Crystal record: Mg2ZrSnS6 (R3)

Mg2ZrSnS6 was built from Mg2ZrTiS6 (R3; itself made from NiTiO3 by substitution) by replacing Ti by Sn.

The DFT code relaxed the cell in PBE, with the DFT code's soft PAW datasets, plane waves to 420 eV, Gaussian smearing of 0.1 eV. That geometry also served for r2SCAN. A copy was also relaxed with the machine-learned potential PET-OMat-S.

Computing times, on virtual CPUs of a shared Intel Xeon (Granite Rapids) server
Method | k-points | One run
PBE | 6×6×6 | 2.1 min on 1 CPU
r2SCAN | 6×6×6 | 74 s on 1 CPU
PET-OMat-S | n/a | under 1 s on 1 CPU
One run is the wall time to compute the 10-atom cell from scratch, at fixed geometry with those k-points, plus any analysis of its bands, orbitals and charges, which differs between methods.

The formation energy's elemental references include the S8 molecule.

The crystal is trigonal (R3). Its primitive cell in JSON:
{"lattice_angstrom": [[-3.2549, 5.8927, 1.8792], [3.2549, 5.8927, 1.8792], [0.0, 5.8927, -3.7584]], "species": ["Mg", "Mg", "S", "S", "S", "S", "S", "S", "Sn", "Zr"], "fractional": [[0.6494, 0.6494, 0.6494], [0.3539, 0.3539, 0.3539], [0.2446, 0.5548, 0.9489], [0.9489, 0.2446, 0.5548], [0.5548, 0.9489, 0.2446], [0.7613, 0.4378, 0.0483], [0.0483, 0.7613, 0.4378], [0.4378, 0.0483, 0.7613], [0.8493, 0.8493, 0.8493], [0.1517, 0.1517, 0.1517]]}

Method | Band gap (eV) | Formation energy (eV/atom) | Volume per atom (Å³) | Bulk modulus (GPa)
PBE | 0.91 | −1.097 | 21.63 | n/a
PET-OMat-S | n/a | −1.086 | 21.59 | 67
r2SCAN | 1.24 | n/a | n/a | n/a

In PBE the gap is indirect; the valence edge is mainly S p; the conduction edge is mainly Zr d, Sn s and S p.

At 0 K, PET-OMat-S finds no imaginary vibration in a supercell of 80 atoms.